Relaxed structures: Ta2SSe3

Sheets with different numbers of (0001) layers were taken from layered Ta2SSe3, stacked as in the bulk. Each sheet stands free in vacuum, and its atoms and in-plane lattice relaxed.

A sheet of Ta2SSe3 (R3m), 1 layer, relaxed in PBE+D3(BJ) (GPAW):
12
Lattice="6.8116 0 0 -3.4058 5.899 0 0 0 16.3569" pbc="T T F"
Se 1.704 2.955 6.497
Se 0.006 5.895 6.497
Se 3.402 5.895 6.497
S -1.702 2.949 6.609
Ta 1.704 0.983 8.178
Ta 5.11 1.049 8.178
Ta -0.057 3.899 8.178
Ta 3.464 3.899 8.178
S -1.702 2.949 9.748
Se 1.704 2.955 9.86
Se 0.006 5.895 9.86
Se 3.402 5.895 9.86

A sheet of Ta2SSe3 (R3m), 2 layers, relaxed in PBE+D3(BJ) (GPAW):
24
Lattice="6.7981 0 0 -3.3991 5.8874 0 0 0 22.5447" pbc="T T F"
Se 1.701 2.952 6.475
Se 0.009 5.882 6.475
Se 3.392 5.882 6.475
S -1.698 2.943 6.591
Ta 1.701 0.981 8.155
Ta 5.1 1.047 8.164
Ta -0.056 3.891 8.164
Ta 3.457 3.891 8.164
S -1.698 2.943 9.733
Se 1.701 2.945 9.837
Se 0.003 5.886 9.837
Se 3.398 5.886 9.837
Se 5.1 0.99 12.705
Se -0.007 3.92 12.705
Se 3.408 3.92 12.705
S 1.701 0.981 12.816
Ta 0.056 1.93 14.383
Ta 3.346 1.93 14.383
Ta 1.701 4.906 14.377
Ta -1.698 4.969 14.383
S 1.701 0.981 15.958
Se 5.1 0.985 16.072
Se -0.003 3.922 16.072
Se 3.404 3.922 16.072
